Relaxed structures: NbIr3

Biaxial strain was applied to NbIr3 in the (001) plane. Positive strain is tensile. The atoms and the rest of the lattice relaxed, so that the only stress is the imposed one.

NbIr3 (Pm-3m), relaxed in AM05 (VASP):
{"group": "Pm-3m", "cell": {"a": 3.881}, "sites": [["Ir", "3c", 0, 0.5, 0.5], ["Nb", "1a", 0, 0, 0]]}

NbIr3 (Pm-3m), +0.75% biaxial strain in the (001) plane, relaxed in r2SCAN (our DFT code):
{"group": "P4/mmm", "cell": {"a": 3.929, "c": 3.876}, "sites": [["Ir", "1c", 0.5, 0.5, 0], ["Ir", "2e", 0, 0.5, 0.5], ["Nb", "1a", 0, 0, 0]]}

NbIr3 (Pm-3m), +0.75% biaxial strain in the (001) plane, relaxed in PBEsol (our DFT code):
{"group": "P4/mmm", "cell": {"a": 3.911, "c": 3.858}, "sites": [["Ir", "1c", 0.5, 0.5, 0], ["Ir", "2e", 0, 0.5, 0.5], ["Nb", "1a", 0, 0, 0]]}

NbIr3 (Pm-3m), +0.75% biaxial strain in the (001) plane, relaxed in AM05 (VASP):
{"group": "P4/mmm", "cell": {"a": 3.91, "c": 3.857}, "sites": [["Ir", "1c", 0.5, 0.5, 0], ["Ir", "2e", 0, 0.5, 0.5], ["Nb", "1a", 0, 0, 0]]}

NbIr3 (Pm-3m), +0.75% biaxial strain in the (001) plane, relaxed in SCAN (VASP):
{"group": "P4/mmm", "cell": {"a": 3.883, "c": 3.832}, "sites": [["Ir", "1c", 0.5, 0.5, 0], ["Ir", "2e", 0, 0.5, 0.5], ["Nb", "1a", 0, 0, 0]]}

NbIr3 (Pm-3m), +0.75% biaxial strain in the (001) plane, relaxed in HSE06 (our DFT code):
{"group": "P4/mmm", "cell": {"a": 3.909, "c": 3.859}, "sites": [["Ir", "1c", 0.5, 0.5, 0], ["Ir", "2e", 0, 0.5, 0.5], ["Nb", "1a", 0, 0, 0]]}

NbIr3 (Pm-3m), +1.5% biaxial strain in the (001) plane, relaxed in r2SCAN (our DFT code):
{"group": "P4/mmm", "cell": {"a": 3.958, "c": 3.853}, "sites": [["Ir", "1c", 0.5, 0.5, 0], ["Ir", "2e", 0, 0.5, 0.5], ["Nb", "1a", 0, 0, 0]]}

NbIr3 (Pm-3m), +1.5% biaxial strain in the (001) plane, relaxed in PBEsol (our DFT code):
{"group": "P4/mmm", "cell": {"a": 3.94, "c": 3.835}, "sites": [["Ir", "1c", 0.5, 0.5, 0], ["Ir", "2e", 0, 0.5, 0.5], ["Nb", "1a", 0, 0, 0]]}

NbIr3 (Pm-3m), +1.5% biaxial strain in the (001) plane, relaxed in AM05 (VASP):
{"group": "P4/mmm", "cell": {"a": 3.939, "c": 3.834}, "sites": [["Ir", "1c", 0.5, 0.5, 0], ["Ir", "2e", 0, 0.5, 0.5], ["Nb", "1a", 0, 0, 0]]}

NbIr3 (Pm-3m), +1.5% biaxial strain in the (001) plane, relaxed in SCAN (VASP):
{"group": "P4/mmm", "cell": {"a": 3.912, "c": 3.811}, "sites": [["Ir", "1c", 0.5, 0.5, 0], ["Ir", "2e", 0, 0.5, 0.5], ["Nb", "1a", 0, 0, 0]]}

NbIr3 (Pm-3m), +1.5% biaxial strain in the (001) plane, relaxed in HSE06 (our DFT code):
{"group": "P4/mmm", "cell": {"a": 3.939, "c": 3.837}, "sites": [["Ir", "1c", 0.5, 0.5, 0], ["Ir", "2e", 0, 0.5, 0.5], ["Nb", "1a", 0, 0, 0]]}

NbIr3 (Pm-3m), +2.25% biaxial strain in the (001) plane, relaxed in r2SCAN (our DFT code):
{"group": "P4/mmm", "cell": {"a": 3.987, "c": 3.83}, "sites": [["Ir", "1c", 0.5, 0.5, 0], ["Ir", "2e", 0, 0.5, 0.5], ["Nb", "1a", 0, 0, 0]]}

NbIr3 (Pm-3m), +2.25% biaxial strain in the (001) plane, relaxed in PBEsol (our DFT code):
{"group": "P4/mmm", "cell": {"a": 3.969, "c": 3.812}, "sites": [["Ir", "1c", 0.5, 0.5, 0], ["Ir", "2e", 0, 0.5, 0.5], ["Nb", "1a", 0, 0, 0]]}

NbIr3 (Pm-3m), +2.25% biaxial strain in the (001) plane, relaxed in AM05 (VASP):
{"group": "P4/mmm", "cell": {"a": 3.968, "c": 3.81}, "sites": [["Ir", "1c", 0.5, 0.5, 0], ["Ir", "2e", 0, 0.5, 0.5], ["Nb", "1a", 0, 0, 0]]}

NbIr3 (Pm-3m), +2.25% biaxial strain in the (001) plane, relaxed in SCAN (VASP):
{"group": "P4/mmm", "cell": {"a": 3.941, "c": 3.79}, "sites": [["Ir", "1c", 0.5, 0.5, 0], ["Ir", "2e", 0, 0.5, 0.5], ["Nb", "1a", 0, 0, 0]]}

NbIr3 (Pm-3m), +2.25% biaxial strain in the (001) plane, relaxed in HSE06 (our DFT code):
{"group": "P4/mmm", "cell": {"a": 3.968, "c": 3.815}, "sites": [["Ir", "1c", 0.5, 0.5, 0], ["Ir", "2e", 0, 0.5, 0.5], ["Nb", "1a", 0, 0, 0]]}

NbIr3 (Pm-3m), +2.25% biaxial strain in the (001) plane, other dimensions held, relaxed in r2SCAN (our DFT code):
{"group": "P4/mmm", "cell": {"a": 3.987, "c": 3.899}, "sites": [["Ir", "1c", 0.5, 0.5, 0], ["Ir", "2e", 0, 0.5, 0.5], ["Nb", "1a", 0, 0, 0]]}

NbIr3 (Pm-3m), +2.25% biaxial strain in the (001) plane, other dimensions held, relaxed in PBEsol (our DFT code):
{"group": "P4/mmm", "cell": {"a": 3.969, "c": 3.881}, "sites": [["Ir", "1c", 0.5, 0.5, 0], ["Ir", "2e", 0, 0.5, 0.5], ["Nb", "1a", 0, 0, 0]]}

NbIr3 (Pm-3m), +2.25% biaxial strain in the (001) plane, other dimensions held, relaxed in AM05 (VASP):
{"group": "P4/mmm", "cell": {"a": 3.968, "c": 3.881}, "sites": [["Ir", "1c", 0.5, 0.5, 0], ["Ir", "2e", 0, 0.5, 0.5], ["Nb", "1a", 0, 0, 0]]}

NbIr3 (Pm-3m), +2.25% biaxial strain in the (001) plane, other dimensions held, relaxed in SCAN (VASP):
{"group": "P4/mmm", "cell": {"a": 3.941, "c": 3.854}, "sites": [["Ir", "1c", 0.5, 0.5, 0], ["Ir", "2e", 0, 0.5, 0.5], ["Nb", "1a", 0, 0, 0]]}

NbIr3 (Pm-3m), +2.25% biaxial strain in the (001) plane, other dimensions held, relaxed in HSE06 (our DFT code):
{"group": "P4/mmm", "cell": {"a": 3.968, "c": 3.88}, "sites": [["Ir", "1c", 0.5, 0.5, 0], ["Ir", "2e", 0, 0.5, 0.5], ["Nb", "1a", 0, 0, 0]]}
